Relaxed structures: TaCo4Ag

In TaCo4Ag, one Ag atom in 4 was replaced by Cu or Au. All runs used one cell of 24 atoms, in which the atoms and the lattice relaxed.

Cu substituting for Ag in TaCo4Ag (F-43m), 1 in 4, spin-polarized, relaxed in PBEsol:
{"group": "P-43m", "cell": {"a": 6.602}, "sites": [["Ag", "3c", 0, 0.5, 0.5], ["Co", "4e", 0.3747, 0.3747, 0.3747], ["Co", "12i", 0.1233, 0.1233, 0.3709], ["Cu", "1a", 0, 0, 0], ["Ta", "4e", 0.2459, 0.2459, 0.7541]]}

Au substituting for Ag in TaCo4Ag (F-43m), 1 in 4, spin-polarized, relaxed in PBEsol:
{"group": "P-43m", "cell": {"a": 6.631}, "sites": [["Ag", "3c", 0, 0.5, 0.5], ["Au", "1a", 0, 0, 0], ["Co", "4e", 0.375, 0.375, 0.375], ["Co", "12i", 0.1253, 0.1253, 0.3752], ["Ta", "4e", 0.2491, 0.2491, 0.7509]]}
